Relaxed structures: Sc3RhNi2

In Sc3RhNi2, every Sc atom was replaced by Ti, Zr or Lu. Each began in the structure of Sc3RhNi2, and the atoms and the lattice relaxed within its symmetry.

Sc3RhNi2 (P4/mmm), relaxed in PBEsol (our DFT code):
{"group": "P4/mmm", "cell": {"a": 3.145, "c": 9.433}, "sites": [["Ni", "2h", 0.5, 0.5, 0.1636], ["Rh", "1d", 0.5, 0.5, 0.5], ["Sc", "1a", 0, 0, 0], ["Sc", "2g", 0, 0, 0.3279]]}

Sc3RhNi2 (P4/mmm), relaxed in vdW-DF2 (VASP):
{"group": "P4/mmm", "cell": {"a": 3.238, "c": 9.795}, "sites": [["Ni", "2h", 0.5, 0.5, 0.1631], ["Rh", "1d", 0.5, 0.5, 0.5], ["Sc", "1a", 0, 0, 0], ["Sc", "2g", 0, 0, 0.3278]]}

Sc3RhNi2 (P4/mmm), relaxed in r2SCAN+rVV10 (our DFT code):
{"group": "P4/mmm", "cell": {"a": 3.163, "c": 9.446}, "sites": [["Ni", "2h", 0.5, 0.5, 0.1635], ["Rh", "1d", 0.5, 0.5, 0.5], ["Sc", "1a", 0, 0, 0], ["Sc", "2g", 0, 0, 0.3278]]}

Sc3RhNi2 (P4/mmm), relaxed in HSE06 (our DFT code):
{"group": "P4/mmm", "cell": {"a": 3.133, "c": 9.768}, "sites": [["Ni", "2h", 0.5, 0.5, 0.1647], ["Rh", "1d", 0.5, 0.5, 0.5], ["Sc", "1a", 0, 0, 0], ["Sc", "2g", 0, 0, 0.3301]]}

Sc3RhNi2 (P4/mmm), relaxed in HSE12s (our DFT code):
{"group": "P4/mmm", "cell": {"a": 3.135, "c": 9.742}, "sites": [["Ni", "2h", 0.5, 0.5, 0.1649], ["Rh", "1d", 0.5, 0.5, 0.5], ["Sc", "1a", 0, 0, 0], ["Sc", "2g", 0, 0, 0.3301]]}

Ti3RhNi2 (P4/mmm), unstable to distortion according to a learned potential, relaxed in PBEsol (our DFT code):
{"group": "P4/mmm", "cell": {"a": 2.966, "c": 9.243}, "sites": [["Ni", "2h", 0.5, 0.5, 0.1664], ["Rh", "1d", 0.5, 0.5, 0.5], ["Ti", "1a", 0, 0, 0], ["Ti", "2g", 0, 0, 0.3233]]}

Ti3RhNi2 (P4/mmm), unstable to distortion according to a learned potential, relaxed in r2SCAN+rVV10 (our DFT code):
{"group": "P4/mmm", "cell": {"a": 2.983, "c": 9.231}, "sites": [["Ni", "2h", 0.5, 0.5, 0.1682], ["Rh", "1d", 0.5, 0.5, 0.5], ["Ti", "1a", 0, 0, 0], ["Ti", "2g", 0, 0, 0.3233]]}

Ti3RhNi2 (P4/mmm), unstable to distortion according to a learned potential, relaxed in HSE06 (our DFT code):
{"group": "P4/mmm", "cell": {"a": 2.987, "c": 9.321}, "sites": [["Ni", "2h", 0.5, 0.5, 0.1878], ["Rh", "1d", 0.5, 0.5, 0.5], ["Ti", "1a", 0, 0, 0], ["Ti", "2g", 0, 0, 0.3245]]}

Ti3RhNi2 (P4/mmm), unstable to distortion according to a learned potential, relaxed in HSE12s (our DFT code):
{"group": "P4/mmm", "cell": {"a": 2.979, "c": 9.321}, "sites": [["Ni", "2h", 0.5, 0.5, 0.1891], ["Rh", "1d", 0.5, 0.5, 0.5], ["Ti", "1a", 0, 0, 0], ["Ti", "2g", 0, 0, 0.3244]]}

Zr3RhNi2 (P4/mmm), unstable to distortion according to a learned potential, relaxed in PBEsol (our DFT code):
{"group": "P4/mmm", "cell": {"a": 3.2, "c": 9.579}, "sites": [["Ni", "2h", 0.5, 0.5, 0.1679], ["Rh", "1d", 0.5, 0.5, 0.5], ["Zr", "1a", 0, 0, 0], ["Zr", "2g", 0, 0, 0.3269]]}

Zr3RhNi2 (P4/mmm), unstable to distortion according to a learned potential, relaxed in r2SCAN+rVV10 (our DFT code):
{"group": "P4/mmm", "cell": {"a": 3.215, "c": 9.644}, "sites": [["Ni", "2h", 0.5, 0.5, 0.17], ["Rh", "1d", 0.5, 0.5, 0.5], ["Zr", "1a", 0, 0, 0], ["Zr", "2g", 0, 0, 0.3268]]}

Zr3RhNi2 (P4/mmm), unstable to distortion according to a learned potential, relaxed in HSE06 (our DFT code):
{"group": "P4/mmm", "cell": {"a": 3.213, "c": 9.732}, "sites": [["Ni", "2h", 0.5, 0.5, 0.1855], ["Rh", "1d", 0.5, 0.5, 0.5], ["Zr", "1a", 0, 0, 0], ["Zr", "2g", 0, 0, 0.3284]]}

Zr3RhNi2 (P4/mmm), unstable to distortion according to a learned potential, relaxed in HSE12s (our DFT code):
{"group": "P4/mmm", "cell": {"a": 3.21, "c": 9.723}, "sites": [["Ni", "2h", 0.5, 0.5, 0.186], ["Rh", "1d", 0.5, 0.5, 0.5], ["Zr", "1a", 0, 0, 0], ["Zr", "2g", 0, 0, 0.3285]]}

Lu3RhNi2 (P4/mmm), relaxed in PBEsol (our DFT code):
{"group": "P4/mmm", "cell": {"a": 3.258, "c": 9.897}, "sites": [["Lu", "1a", 0, 0, 0], ["Lu", "2g", 0, 0, 0.329], ["Ni", "2h", 0.5, 0.5, 0.1636], ["Rh", "1d", 0.5, 0.5, 0.5]]}

Lu3RhNi2 (P4/mmm), relaxed in vdW-DF2 (VASP):
{"group": "P4/mmm", "cell": {"a": 3.385, "c": 10.27}, "sites": [["Lu", "1a", 0, 0, 0], ["Lu", "2g", 0, 0, 0.3295], ["Ni", "2h", 0.5, 0.5, 0.1632], ["Rh", "1d", 0.5, 0.5, 0.5]]}

Lu3RhNi2 (P4/mmm), relaxed in r2SCAN+rVV10 (our DFT code):
{"group": "P4/mmm", "cell": {"a": 3.27, "c": 9.901}, "sites": [["Lu", "1a", 0, 0, 0], ["Lu", "2g", 0, 0, 0.3288], ["Ni", "2h", 0.5, 0.5, 0.1636], ["Rh", "1d", 0.5, 0.5, 0.5]]}

Lu3RhNi2 (P4/mmm), relaxed in HSE06 (our DFT code):
{"group": "P4/mmm", "cell": {"a": 3.288, "c": 10.141}, "sites": [["Lu", "1a", 0, 0, 0], ["Lu", "2g", 0, 0, 0.3299], ["Ni", "2h", 0.5, 0.5, 0.1641], ["Rh", "1d", 0.5, 0.5, 0.5]]}

Lu3RhNi2 (P4/mmm), relaxed in HSE12s (our DFT code):
{"group": "P4/mmm", "cell": {"a": 3.292, "c": 10.142}, "sites": [["Lu", "1a", 0, 0, 0], ["Lu", "2g", 0, 0, 0.3302], ["Ni", "2h", 0.5, 0.5, 0.1644], ["Rh", "1d", 0.5, 0.5, 0.5]]}

Lu3RhNi2 (P4/mmm), held on the lattice of Sc3RhNi2, relaxed in r2SCAN (our DFT code):
{"group": "P4/mmm", "cell": {"a": 3.175, "c": 9.471}, "sites": [["Lu", "1a", 0, 0, 0], ["Lu", "2g", 0, 0, 0.3266], ["Ni", "2h", 0.5, 0.5, 0.163], ["Rh", "1d", 0.5, 0.5, 0.5]]}

Lu3RhNi2 (P4/mmm), held on the lattice of Sc3RhNi2, relaxed in PBEsol (our DFT code):
{"group": "P4/mmm", "cell": {"a": 3.145, "c": 9.433}, "sites": [["Lu", "1a", 0, 0, 0], ["Lu", "2g", 0, 0, 0.3264], ["Ni", "2h", 0.5, 0.5, 0.1631], ["Rh", "1d", 0.5, 0.5, 0.5]]}

Lu3RhNi2 (P4/mmm), held on the lattice of Sc3RhNi2, relaxed in r2SCAN+rVV10 (our DFT code):
{"group": "P4/mmm", "cell": {"a": 3.163, "c": 9.446}, "sites": [["Lu", "1a", 0, 0, 0], ["Lu", "2g", 0, 0, 0.3264], ["Ni", "2h", 0.5, 0.5, 0.163], ["Rh", "1d", 0.5, 0.5, 0.5]]}

Lu3RhNi2 (P4/mmm), held on the lattice of Sc3RhNi2, relaxed in HSE06 (our DFT code):
{"group": "P4/mmm", "cell": {"a": 3.134, "c": 9.761}, "sites": [["Lu", "1a", 0, 0, 0], ["Lu", "2g", 0, 0, 0.3275], ["Ni", "2h", 0.5, 0.5, 0.1636], ["Rh", "1d", 0.5, 0.5, 0.5]]}

Lu3RhNi2 (P4/mmm), held on the lattice of Sc3RhNi2, relaxed in HSE12s (our DFT code):
{"group": "P4/mmm", "cell": {"a": 3.135, "c": 9.742}, "sites": [["Lu", "1a", 0, 0, 0], ["Lu", "2g", 0, 0, 0.3275], ["Ni", "2h", 0.5, 0.5, 0.1638], ["Rh", "1d", 0.5, 0.5, 0.5]]}
